Crystal record: Hg2PbTe3 (Cmc21)

This crystal was derived from CdTe (P63mc) by replacing 66.7% of the Cd by Hg in an ordered pattern, then replacing Cd by Pb.

VASP relaxed the cell in r2SCAN, with PBE PAW potentials (Te, Hg, Pb_d), a 450 eV cutoff, Gaussian smearing of 0.02 eV. That geometry also served for the hybrid HSE06 (VASP). A copy was also relaxed with PBEsol (VASP).

Computing times, on virtual CPUs of a shared AMD EPYC server
Method | k-points | One run
r2SCAN (VASP) | 4×4×4 | not given
r2SCAN (GPAW) | 4×4×4 | 20 min on 8 CPUs
PBEsol (VASP) | 4×4×4 | not given
mBJ (VASP) | 4×4×4 | not given
OFR2 (VASP) | 4×4×4 | not given
r2SCANh (VASP) | 2×2×2 | not given
HSE06 (VASP) | 2×2×2 | not given
One run is the wall time to compute the 12-atom cell from scratch, at fixed geometry with those k-points, plus any analysis of its bands, orbitals and charges, which differs between methods.

Spin-orbit coupling is left out of the properties listed below, though the crystal holds Hg, Pb and Te.

The crystal is orthorhombic (Cmc21). Its primitive cell in POSCAR format:
Hg2PbTe3
1.0
0 0 -7.4864
7.3637 3.8824 0
7.6832 -4.4359 0
Hg Pb Te
4 2 6
Direct
0.9948 0.3194 0.6643
0.9948 0.0139 0.3171
0.4948 0.3194 0.0163
0.4948 0.0139 0.669
0.0283 0.6667 0.9934
0.5283 0.6667 0.3399
0.62 0.3091 0.7112
0.6192 0.6667 0.9704
0.62 0.0243 0.3536
0.12 0.3091 0.9797
0.1192 0.6667 0.3629
0.12 0.0243 0.6221

At 0 K, the machine-learned potential PET-MAD-S 1.6+D3(BJ) finds almost no stiffness against one strain.

Property | Method and value
Band gap (eV) | r2SCAN gives 1.24, HSE06 gives 1.59, PBEsol gives 0.95
Formation energy (eV/atom) | r2SCAN gives −0.203, PBEsol gives −0.110
Volume per atom (Å³) | r2SCAN gives 38.99, PBEsol gives 37.86
Harmonic-mean electron mass (m_e) | r2SCAN gives 0.496

In r2SCAN the gap is indirect; the valence edge is mainly Te p.